Relaxed structures: InGaSTe

In InGaSTe, every In atom was replaced by Au or Tl. Each began in the structure of InGaSTe, and the atoms and the lattice relaxed within its symmetry.

InGaSTe (Fmmm), unstable to distortion according to a learned potential, relaxed in PBEsol (GPAW):
{"group": "Fmmm", "cell": {"a": 6.842, "b": 10.681, "c": 11.122}, "sites": [["Ga", "8f", 0.25, 0.25, 0.25], ["In", "8g", 0.2353, 0, 0], ["S", "8h", 0, 0.1795, 0], ["Te", "8i", 0, 0, 0.3078]]}

InGaSTe (Fmmm), unstable to distortion according to a learned potential, relaxed in optB88-vdW (CP2K):
{"group": "Fmmm", "cell": {"a": 7.052, "b": 11.066, "c": 11.601}, "sites": [["Ga", "8f", 0.25, 0.25, 0.25], ["In", "8g", 0.2356, 0, 0], ["S", "8h", 0, 0.1745, 0], ["Te", "8i", 0, 0, 0.3132]]}

AuGaSTe (Fmmm), unstable to distortion according to a learned potential, relaxed in PBEsol (GPAW):
{"group": "Fmmm", "cell": {"a": 6.929, "b": 8.771, "c": 11.193}, "sites": [["Au", "8g", 0.1961, 0, 0], ["Ga", "8f", 0.25, 0.25, 0.25], ["S", "8i", 0, 0, 0.2025], ["Te", "8h", 0, 0.1918, 0.5]]}

AuGaSTe (Fmmm), unstable to distortion according to a learned potential, relaxed in optB88-vdW (CP2K):
{"group": "Fmmm", "cell": {"a": 7.15, "b": 9.106, "c": 11.646}, "sites": [["Au", "8g", 0.1916, 0, 0], ["Ga", "8f", 0.25, 0.25, 0.25], ["S", "8i", 0, 0, 0.1949], ["Te", "8h", 0, 0.1854, 0.5]]}

TlGaSTe (Fmmm), unstable to distortion according to a learned potential, relaxed in PBEsol (GPAW):
{"group": "Fmmm", "cell": {"a": 7.088, "b": 9.969, "c": 11.165}, "sites": [["Ga", "8f", 0.25, 0.25, 0.25], ["S", "8h", 0, 0.1973, 0], ["Te", "8i", 0, 0, 0.2948], ["Tl", "8g", 0.2423, 0, 0]]}

TlGaSTe (Fmmm), unstable to distortion according to a learned potential, relaxed in optB88-vdW (CP2K):
{"group": "Fmmm", "cell": {"a": 7.29, "b": 10.584, "c": 11.596}, "sites": [["Ga", "8f", 0.25, 0.25, 0.25], ["S", "8h", 0, 0.1898, 0], ["Te", "8i", 0, 0, 0.3008], ["Tl", "8g", 0.2405, 0, 0]]}

AuGaSTe (Fmmm), held on the lattice of InGaSTe, relaxed in r2SCAN (VASP):
{"group": "Fmmm", "cell": {"a": 6.951, "b": 11.034, "c": 11.604}, "sites": [["Au", "8g", 0.232, 0, 0], ["Ga", "8f", 0.25, 0.25, 0.25], ["S", "8h", 0, 0.1624, 0], ["Te", "8i", 0, 0, 0.3314]]}

AuGaSTe (Fmmm), held on the lattice of InGaSTe, relaxed in PBEsol (GPAW):
{"group": "Fmmm", "cell": {"a": 6.85, "b": 10.615, "c": 11.128}, "sites": [["Au", "8g", 0.2117, 0, 0], ["Ga", "8f", 0.25, 0.25, 0.25], ["S", "8h", 0, 0.1864, 0], ["Te", "8i", 0, 0, 0.3299]]}

AuGaSTe (Fmmm), held on the lattice of InGaSTe, relaxed in optB88-vdW (CP2K):
{"group": "Fmmm", "cell": {"a": 7.05, "b": 11.07, "c": 11.598}, "sites": [["Au", "8g", 0.2249, 0, 0], ["Ga", "8f", 0.25, 0.25, 0.25], ["S", "8h", 0, 0.1696, 0], ["Te", "8i", 0, 0, 0.329]]}
